Relaxed structures: KBiHf2O6

The crystal structure of KBiHf2O6 was changed from Amm2 to Cm or Fm-3m. The composition was held, and the atoms and the lattice relaxed within each structure's symmetry.

KBiHf2O6 (Amm2), started as Amm2, unstable to distortion according to a learned potential, relaxed in PBE (GPAW):
{"group": "Amm2", "cell": {"a": 8.337, "b": 5.833, "c": 5.996}, "sites": [["Bi", "2a", 0, 0, 0.9038], ["Hf", "4c", 0.2554, 0, 0.499], ["K", "2b", 0.5, 0, 0.9948], ["O", "2a", 0, 0, 0.5419], ["O", "2b", 0.5, 0, 0.5057], ["O", "8f", 0.2263, 0.235, 0.7784]]}
